Relaxed structures: SnSe

In a sheet of SnSe, every Se atom was replaced by S or Te. Each began in the structure of SnSe, and the atoms and the in-plane lattice relaxed within its symmetry.

A sheet of SnS, relaxed in PBE (VASP):
4
Lattice="4.0808 0 0 0 4.2998 0 0 0 15.6733" pbc="T T F"
Sn 1.02 3.863 6.414
S 3.061 2.049 6.689
S 1.02 4.199 8.985
Sn 3.061 1.713 9.259

A sheet of SnTe, relaxed in PBE (VASP):
4
Lattice="4.5485 0 0 0 4.6012 0 0 0 16.0204" pbc="T T F"
Te 3.411 2.095 6.424
Sn 1.137 4.231 6.669
Sn 3.411 1.931 9.352
Te 1.137 4.396 9.597

A sheet of SnS, held on the lattice of SnSe, relaxed in PBE (VASP):
4
Lattice="4.293 0 0 0 4.3909 0 0 0 16.0406" pbc="T T F"
Sn 1.073 3.891 6.639
S 3.22 2.147 6.862
S 1.073 4.342 9.178
Sn 3.22 1.695 9.401
